Relaxed structures: Hf3TaNb2N6

In Hf3TaNb2N6, one Hf atom in 12 (site 1 of 3) was replaced by Ti, V or Zr. All runs used one cell of 48 atoms, in which the atoms and the lattice relaxed.

Hf3TaNb2N6 (P3m1), relaxed in LDA:
{"group": "P3m1", "cell": {"a": 3.015, "c": 16.278}, "sites": [["Hf", "1a", 0, 0, 0.7499], ["Hf", "1c", "2/3", "1/3", 0.5837], ["Hf", "1c", "2/3", "1/3", 0.916], ["N", "1b", "1/3", "2/3", 0.0033], ["N", "1b", "1/3", "2/3", 0.1661], ["N", "1b", "1/3", "2/3", 0.3331], ["N", "1b", "1/3", "2/3", 0.4973], ["N", "1b", "1/3", "2/3", 0.6668], ["N", "1b", "1/3", "2/3", 0.8333], ["Nb", "1a", 0, 0, 0.4166], ["Nb", "1c", "2/3", "1/3", 0.2503], ["Ta", "1a", 0, 0, 0.0835]]}

Ti substituting for Hf (site 1 of 3) in Hf3TaNb2N6 (P3m1), 1 in 12, relaxed in LDA:
{"group": "P3m1", "cell": {"a": 6.013, "c": 16.249}, "sites": [["Hf", "1b", "1/3", "2/3", 0.0851], ["Hf", "1b", "1/3", "2/3", 0.4152], ["Hf", "3d", 0.0006, 0.5003, 0.2501], ["Hf", "3d", 0.3324, 0.1662, 0.0851], ["Hf", "3d", 0.3324, 0.1662, 0.4151], ["N", "1c", "2/3", "1/3", 0.1672], ["N", "1c", "2/3", "1/3", 0.3327], ["N", "1c", "2/3", "1/3", 0.502], ["N", "1c", "2/3", "1/3", 0.6666], ["N", "1c", "2/3", "1/3", 0.8342], ["N", "1c", "2/3", "1/3", 0.9973], ["N", "3d", 0.1643, 0.3286, 0.3318], ["N", "3d", 0.1643, 0.3287, 0.1681], ["N", "3d", 0.1666, 0.3333, 0.8342], ["N", "3d", 0.1666, 0.3333, 0.6667], ["N", "3d", 0.167, 0.3339, 0.9975], ["N", "3d", 0.167, 0.3339, 0.5019], ["Nb", "1a", 0, 0, 0.5827], ["Nb", "1b", "1/3", "2/3", 0.7497], ["Nb", "3d", 0.3333, 0.1666, 0.7497], ["Nb", "3d", 0.5, 0.0001, 0.5828], ["Ta", "1a", 0, 0, 0.9172], ["Ta", "3d", 0.5, 0.0001, 0.9171], ["Ti", "1a", 0, 0, 0.2501]]}

V substituting for Hf (site 1 of 3) in Hf3TaNb2N6 (P3m1), 1 in 12, relaxed in LDA:
{"group": "P3m1", "cell": {"a": 5.995, "c": 16.293}, "sites": [["Hf", "1b", "1/3", "2/3", 0.085], ["Hf", "1b", "1/3", "2/3", 0.4152], ["Hf", "3d", 0.0005, 0.5002, 0.2501], ["Hf", "3d", 0.3322, 0.1661, 0.4154], ["Hf", "3d", 0.3322, 0.1661, 0.0848], ["N", "1c", "2/3", "1/3", 0.167], ["N", "1c", "2/3", "1/3", 0.3329], ["N", "1c", "2/3", "1/3", 0.5025], ["N", "1c", "2/3", "1/3", 0.6667], ["N", "1c", "2/3", "1/3", 0.8341], ["N", "1c", "2/3", "1/3", 0.9968], ["N", "3d", 0.1628, 0.3256, 0.3318], ["N", "3d", 0.1629, 0.3258, 0.1682], ["N", "3d", 0.1666, 0.3333, 0.834], ["N", "3d", 0.1667, 0.3333, 0.6667], ["N", "3d", 0.1673, 0.3345, 0.9972], ["N", "3d", 0.1673, 0.3346, 0.5022], ["Nb", "1a", 0, 0, 0.5827], ["Nb", "1b", "1/3", "2/3", 0.7497], ["Nb", "3d", 0.0001, 0.5, 0.583], ["Nb", "3d", 0.3333, 0.1667, 0.7497], ["Ta", "1a", 0, 0, 0.9172], ["Ta", "3d", 0, 0.5, 0.917], ["V", "1a", 0, 0, 0.2499]]}

Zr substituting for Hf (site 1 of 3) in Hf3TaNb2N6 (P3m1), 1 in 12, relaxed in LDA:
{"group": "P3m1", "cell": {"a": 6.033, "c": 16.289}, "sites": [["Hf", "1b", "1/3", "2/3", 0.0834], ["Hf", "1b", "1/3", "2/3", 0.4168], ["Hf", "3d", 0.0003, 0.5002, 0.2501], ["Hf", "3d", 0.3332, 0.1666, 0.4164], ["Hf", "3d", 0.3332, 0.1666, 0.0838], ["N", "1c", "2/3", "1/3", 0.1665], ["N", "1c", "2/3", "1/3", 0.3334], ["N", "1c", "2/3", "1/3", 0.5028], ["N", "1c", "2/3", "1/3", 0.667], ["N", "1c", "2/3", "1/3", 0.8339], ["N", "1c", "2/3", "1/3", 0.9965], ["N", "3d", 0.1665, 0.333, 0.9963], ["N", "3d", 0.1665, 0.333, 0.503], ["N", "3d", 0.1667, 0.3334, 0.667], ["N", "3d", 0.1667, 0.3334, 0.8338], ["N", "3d", 0.1679, 0.3359, 0.1659], ["N", "3d", 0.1679, 0.3359, 0.334], ["Nb", "1a", 0, 0, 0.5836], ["Nb", "1b", "1/3", "2/3", 0.7497], ["Nb", "3d", 0.3333, 0.1667, 0.7497], ["Nb", "3d", 0.5001, 0.0001, 0.5835], ["Ta", "1a", 0, 0, 0.9163], ["Ta", "3d", 0.5001, 0.0001, 0.9164], ["Zr", "1a", 0, 0, 0.2501]]}

Zr substituting for Hf (site 1 of 3) in Hf3TaNb2N6 (P3m1), 1 in 12, relaxed in r2SCAN:
{"group": "P3m1", "cell": {"a": 6.101, "c": 16.552}, "sites": [["Hf", "1b", "1/3", "2/3", 0.0839], ["Hf", "1b", "1/3", "2/3", 0.4162], ["Hf", "3d", 0.0003, 0.5001, 0.2501], ["Hf", "3d", 0.333, 0.1665, 0.4157], ["Hf", "3d", 0.333, 0.1665, 0.0844], ["N", "1c", "2/3", "1/3", 0.1669], ["N", "1c", "2/3", "1/3", 0.3328], ["N", "1c", "2/3", "1/3", 0.5019], ["N", "1c", "2/3", "1/3", 0.6667], ["N", "1c", "2/3", "1/3", 0.8344], ["N", "1c", "2/3", "1/3", 0.9972], ["N", "3d", 0.1665, 0.3331, 0.997], ["N", "3d", 0.1665, 0.3331, 0.5022], ["N", "3d", 0.1667, 0.3334, 0.6668], ["N", "3d", 0.1667, 0.3334, 0.8343], ["N", "3d", 0.1681, 0.3362, 0.1664], ["N", "3d", 0.1681, 0.3363, 0.3334], ["Nb", "1a", 0, 0, 0.5832], ["Nb", "1b", "1/3", "2/3", 0.7497], ["Nb", "3d", 0.3333, 0.1667, 0.7497], ["Nb", "3d", 0.5001, 0.0001, 0.5831], ["Ta", "1a", 0, 0, 0.9168], ["Ta", "3d", 0.5001, 0.0001, 0.9169], ["Zr", "1a", 0, 0, 0.25]]}
